Relaxed structures: AuGa

In AuGa, every Ga atom was replaced by Al, Cd or Sn. Each began in the structure of AuGa, and the atoms and the lattice relaxed within its symmetry.

AuGa (Pnma), relaxed in PBEsol (VASP):
{"group": "Pnma", "cell": {"a": 6.054, "b": 3.633, "c": 6.318}, "sites": [["Au", "4c", 0.0075, 0.25, 0.8146], ["Ga", "4c", 0.1766, 0.25, 0.4235]]}

AuAl (Pnma), relaxed in PBEsol (VASP):
{"group": "Pnma", "cell": {"a": 6.173, "b": 3.518, "c": 6.267}, "sites": [["Al", "4c", 0.1766, 0.25, 0.4277], ["Au", "4c", 0.0097, 0.25, 0.8139]]}

AuSn (Pnma), relaxed in PBEsol (VASP) (doubtful):
{"group": "Pnma", "cell": {"a": 8.618, "b": 3.572, "c": 5.549}, "sites": [["Au", "4c", 0.087, 0.25, 0.8418], ["Sn", "4c", 0.1555, 0.25, 0.3499]]}

AuAl (Pnma), held on the lattice of AuGa, relaxed in PBEsol (VASP):
{"group": "Pnma", "cell": {"a": 6.054, "b": 3.633, "c": 6.318}, "sites": [["Al", "4c", 0.1763, 0.25, 0.4231], ["Au", "4c", 0.0089, 0.25, 0.8137]]}
